Relaxed structures: LaTiO2S

In LaTiO2S, every Ti atom was replaced by V or Fe. Each began in the structure of LaTiO2S, and the atoms and the lattice relaxed within its symmetry.

LaVO2S (P4/mmm), spin-polarized, not the ground state, unstable to distortion according to a learned potential, relaxed in PBE (VASP):
{"group": "P4/mmm", "cell": {"a": 3.97, "c": 4.702}, "sites": [["La", "1a", 0, 0, 0], ["O", "2e", 0, 0.5, 0.5], ["S", "1c", 0.5, 0.5, 0], ["V", "1d", 0.5, 0.5, 0.5]]}

LaFeO2S (P4/mmm), spin-polarized, unstable to distortion according to a learned potential, relaxed in PBE (VASP):
{"group": "P4/mmm", "cell": {"a": 4.016, "c": 4.474}, "sites": [["Fe", "1d", 0.5, 0.5, 0.5], ["La", "1a", 0, 0, 0], ["O", "2e", 0, 0.5, 0.5], ["S", "1c", 0.5, 0.5, 0]]}
